Relaxed structures: Ca2PI

Films of Ca2PI with (11-20) faces were cut to different thicknesses. Each has the bulk's composition, and bare surfaces. The in-plane lattice was held at the bulk's, and all atoms relaxed.

Ca2PI (R-3m), relaxed in r2SCAN (VASP):
{"group": "R-3m", "cell": {"a": 4.307, "c": 22.294}, "sites": [["Ca", "6c", 0, 0, 0.2298], ["I", "3a", 0, 0, 0], ["P", "3b", 0, 0, 0.5]]}

The (11-20) surface of Ca2PI (R-3m), 4.3 Å film, relaxed in r2SCAN (VASP):
8
Lattice="7.8363 -0.0144 0 -2.3541 7.0786 0 0 0 15.1548" pbc="T T F"
I -1.177 3.539 6.24
P 3.918 -0.007 6.632
Ca 1.734 1.653 6.871
Ca 3.748 5.411 6.871
Ca 4.925 1.872 8.284
Ca 0.557 5.192 8.284
P 2.741 3.532 8.523
I 0 0 8.915

The (11-20) surface of Ca2PI (R-3m), 4.3 Å film, relaxed in PBE (Quantum ESPRESSO):
8
Lattice="7.8782 0.0007 0 -2.353 7.0754 0 0 0 15.1548" pbc="T T F"
I -1.177 3.538 6.226
P 3.939 0 6.633
Ca 1.755 1.65 6.887
Ca 3.77 5.426 6.887
Ca 4.947 1.889 8.267
Ca 0.579 5.187 8.267
P 2.763 3.538 8.522
I 0 0 8.929

The (11-20) surface of Ca2PI (R-3m), 8.6 Å film, relaxed in r2SCAN (VASP):
16
Lattice="7.8363 -0.0144 0 -2.3541 7.0786 0 0 0 19.4645" pbc="T T F"
P 3.918 -0.007 6.545
I -1.177 3.539 6.471
Ca 1.813 1.727 6.737
Ca 3.67 5.337 6.737
Ca 4.887 1.641 8.555
P 2.741 3.532 8.629
Ca 0.596 5.423 8.555
I 0 0 8.691
P 3.918 -0.007 10.836
I -1.177 3.539 10.773
Ca 1.773 1.884 10.91
Ca 3.71 5.18 10.91
Ca 4.847 1.798 12.727
Ca 0.636 5.266 12.727
P 2.741 3.532 12.92
I 0 0 12.994

The (11-20) surface of Ca2PI (R-3m), 8.6 Å film, relaxed in PBE (Quantum ESPRESSO):
16
Lattice="7.8782 0.0007 0 -2.353 7.0754 0 0 0 19.4645" pbc="T T F"
P 3.939 0 6.549
I -1.177 3.538 6.456
Ca 1.839 1.731 6.749
Ca 3.686 5.345 6.749
Ca 4.909 1.651 8.55
Ca 0.616 5.425 8.55
P 2.763 3.538 8.632
I 0 0 8.68
P 3.939 0 10.832
I -1.177 3.538 10.785
Ca 1.792 1.888 10.915
Ca 3.733 5.188 10.915
Ca 4.863 1.807 12.716
Ca 0.663 5.269 12.716
P 2.763 3.538 12.915
I 0 0 13.008

The (11-20) surface of Ca2PI (R-3m), 12.9 Å film, relaxed in r2SCAN (VASP):
24
Lattice="7.8363 -0.0144 0 -2.3541 7.0786 0 0 0 23.7742" pbc="T T F"
I -1.177 3.539 6.468
P 3.918 -0.007 6.551
Ca 1.819 1.717 6.728
Ca 3.664 5.347 6.728
Ca 4.906 1.639 8.58
P 2.741 3.532 8.623
Ca 0.576 5.425 8.58
I 0 0 8.7
P 3.918 -0.007 10.799
Ca 1.818 1.914 10.846
I -1.177 3.539 10.833
Ca 3.665 5.15 10.846
I 0 0 12.941
Ca 4.842 1.61 12.928
Ca 0.641 5.454 12.928
P 2.741 3.532 12.975
I -1.177 3.539 15.074
P 3.918 -0.007 15.151
Ca 1.753 1.886 15.194
Ca 3.729 5.178 15.194
Ca 4.841 1.808 17.046
Ca 0.642 5.256 17.046
P 2.741 3.532 17.223
I 0 0 17.307

The (11-20) surface of Ca2PI (R-3m), 12.9 Å film, relaxed in PBE (Quantum ESPRESSO):
24
Lattice="7.8782 0.0007 0 -2.353 7.0754 0 0 0 23.7742" pbc="T T F"
I -1.177 3.538 6.449
P 3.939 0 6.557
Ca 1.845 1.72 6.738
Ca 3.68 5.356 6.738
Ca 4.93 1.648 8.577
P 2.763 3.538 8.625
Ca 0.595 5.428 8.577
I 0 0 8.684
P 3.939 0 10.798
Ca 1.842 1.921 10.848
I -1.177 3.538 10.836
Ca 3.683 5.155 10.848
I 0 0 12.938
Ca 4.859 1.617 12.926
Ca 0.666 5.459 12.926
P 2.763 3.538 12.976
P 3.939 0 15.15
I -1.177 3.538 15.09
Ca 1.772 1.891 15.197
Ca 3.753 5.185 15.197
Ca 4.857 1.818 17.037
Ca 0.668 5.258 17.037
P 2.763 3.538 17.217
I 0 0 17.326

The (11-20) surface of Ca2PI (R-3m), 17.2 Å film, relaxed in r2SCAN (VASP):
32
Lattice="7.8363 -0.0144 0 -2.3541 7.0786 0 0 0 28.0839" pbc="T T F"
P 3.918 -0.007 6.54
I -1.177 3.539 6.455
Ca 1.819 1.718 6.714
Ca 3.663 5.346 6.714
Ca 4.906 1.637 8.575
P 2.741 3.532 8.613
Ca 0.576 5.428 8.575
I 0 0 8.69
P 3.918 -0.007 10.797
Ca 1.823 1.907 10.831
I -1.177 3.539 10.821
Ca 3.659 5.157 10.831
Ca 4.867 1.611 12.948
Ca 0.615 5.454 12.948
I 0 0 12.95
P 2.741 3.532 12.966
P 3.918 -0.007 15.118
Ca 1.792 1.914 15.136
I -1.177 3.539 15.134
Ca 3.69 5.15 15.136
I 0 0 17.263
Ca 4.836 1.617 17.253
P 2.741 3.532 17.287
Ca 0.646 5.447 17.253
I -1.177 3.539 19.394
P 3.918 -0.007 19.471
Ca 1.753 1.888 19.509
Ca 3.729 5.176 19.509
Ca 4.841 1.807 21.37
Ca 0.642 5.257 21.37
P 2.741 3.532 21.544
I 0 0 21.629

The (11-20) surface of Ca2PI (R-3m), 17.2 Å film, relaxed in PBE (Quantum ESPRESSO):
32
Lattice="7.8782 0.0007 0 -2.353 7.0754 0 0 0 28.0839" pbc="T T F"
I -1.177 3.538 6.448
P 3.939 0 6.558
Ca 1.846 1.721 6.737
Ca 3.68 5.355 6.737
Ca 4.93 1.645 8.583
P 2.763 3.538 8.626
Ca 0.595 5.431 8.583
I 0 0 8.686
P 3.939 0 10.805
Ca 1.848 1.913 10.84
I -1.177 3.538 10.828
Ca 3.677 5.163 10.84
I 0 0 12.948
Ca 4.887 1.617 12.95
Ca 0.638 5.459 12.95
P 2.763 3.538 12.97
P 3.939 0 15.114
Ca 1.815 1.921 15.134
I -1.177 3.538 15.135
Ca 3.71 5.155 15.134
Ca 4.853 1.625 17.244
Ca 0.672 5.451 17.244
I 0 0 17.256
P 2.763 3.538 17.279
I -1.177 3.538 19.398
P 3.939 0 19.458
Ca 1.772 1.893 19.501
Ca 3.753 5.183 19.501
Ca 4.856 1.818 21.347
Ca 0.669 5.258 21.347
P 2.763 3.538 21.526
I 0 0 21.636
